Relaxed structures: SiGe

Films of SiGe were cut with (010) or (100) faces. Hydrogen caps every broken bond. Indices refer to the conventional cell of the ordered crystal (Ama2). On the cubic axes of the simpler crystal in which Si and Ge aren't told apart, (010) is of the type {100} and (100) is of the type {110}. The in-plane lattice was held at the bulk's, and all atoms relaxed.

The (010) surface of SiGe (Ama2), 11.1 Å film, hydrogen-capped, relaxed in r2SCAN (VASP):
24
Lattice="7.8467 0 0 0 3.9253 0 0 0 24.5492" pbc="T T F"
H 1.363 2.166 6.506
H 1.363 3.722 6.506
H 5.503 2.129 6.552
H 5.503 3.759 6.552
Ge 1.406 0.981 7.452
Si 5.46 0.981 7.466
Ge 3.456 0.981 8.751
Si 7.334 0.981 8.875
Ge 3.458 2.944 10.188
Si 7.334 2.944 10.21
Ge 1.455 2.944 11.598
Si 5.412 2.944 11.569
Si 1.489 0.981 12.98
Ge 5.378 0.981 12.951
Si 3.411 0.981 14.339
Ge 7.382 0.981 14.361
Si 3.411 2.944 15.674
Ge 7.379 2.944 15.798
Si 1.536 2.944 17.083
Ge 5.329 2.944 17.097
H 1.58 0.166 17.997
H 5.287 0.203 18.043
H 1.58 1.796 17.997
H 5.287 1.76 18.043

The (010) surface of SiGe (Ama2), 11.1 Å film, hydrogen-capped, relaxed in PBEsol (VASP):
24
Lattice="7.8364 0 0 0 3.9214 0 0 0 24.5492" pbc="T T F"
H 1.36 2.186 6.512
H 1.36 3.696 6.512
H 5.498 2.149 6.553
H 5.498 3.733 6.553
Ge 1.402 0.98 7.455
Si 5.451 0.98 7.473
Ge 3.448 0.98 8.756
Si 7.326 0.98 8.882
Ge 3.454 2.941 10.191
Si 7.327 2.941 10.214
Ge 1.455 2.941 11.6
Si 5.405 2.941 11.57
Ge 5.373 0.98 12.949
Si 1.487 0.98 12.979
Si 3.409 0.98 14.335
Ge 7.372 0.98 14.358
Si 3.407 2.941 15.667
Ge 7.366 2.941 15.793
Si 1.533 2.941 17.076
Ge 5.32 2.941 17.094
H 1.579 0.188 17.996
H 5.278 0.225 18.037
H 5.278 1.735 18.037
H 1.579 1.772 17.996

The (100) surface of SiGe (Ama2), 9.8 Å film, hydrogen-capped, relaxed in r2SCAN (VASP):
28
Lattice="6.7924 -0.0012 0 -2.2589 6.4058 0 0 0 23.4131" pbc="T T F"
H 4.111 6.1 6.486
H 5.481 2.61 6.565
H 1.038 5.996 6.598
H 1.839 2.906 6.66
Ge -1.94 5.605 7.74
Si 2.542 0.042 7.803
Ge 4.795 3.179 7.821
Si 2.539 2.387 7.873
Ge 5.949 0.021 9.716
Si -0.819 2.408 9.75
Ge 1.39 5.597 9.747
Si 1.409 3.183 9.777
Si 2.549 0.03 11.707
Si 2.523 2.393 11.707
Ge 4.814 3.166 11.707
Ge -1.953 5.613 11.707
Si 1.409 3.183 13.636
Ge 5.949 0.021 13.697
Si -0.819 2.408 13.663
Ge 1.39 5.597 13.666
Si 2.539 2.387 15.54
Si 2.542 0.042 15.61
Ge 4.795 3.179 15.592
Ge -1.94 5.605 15.673
H 5.481 2.61 16.848
H 1.839 2.906 16.753
H 1.038 5.996 16.815
H 4.111 6.1 16.927

The (100) surface of SiGe (Ama2), 9.8 Å film, hydrogen-capped, relaxed in PBEsol (VASP):
28
Lattice="6.7862 -0.0032 0 -2.2587 6.3993 0 0 0 23.4131" pbc="T T F"
H 4.092 6.099 6.481
H 5.485 2.596 6.56
H 1.048 5.983 6.591
H 1.827 2.91 6.654
Ge -1.943 5.6 7.738
Si 2.538 0.04 7.806
Ge 4.793 3.173 7.821
Si 2.537 2.384 7.877
Ge 5.945 0.017 9.716
Ge 1.387 5.591 9.749
Si -0.819 2.406 9.751
Si 1.407 3.181 9.78
Si 2.547 0.029 11.707
Si 2.521 2.391 11.707
Ge 4.809 3.161 11.707
Ge -1.954 5.607 11.707
Si 1.407 3.181 13.633
Ge 5.945 0.017 13.697
Si -0.819 2.406 13.662
Ge 1.387 5.591 13.664
Si 2.537 2.384 15.536
Si 2.538 0.04 15.608
Ge 4.793 3.173 15.593
Ge -1.943 5.6 15.675
H 1.827 2.91 16.76
H 1.048 5.983 16.822
H 5.485 2.596 16.853
H 4.092 6.099 16.932
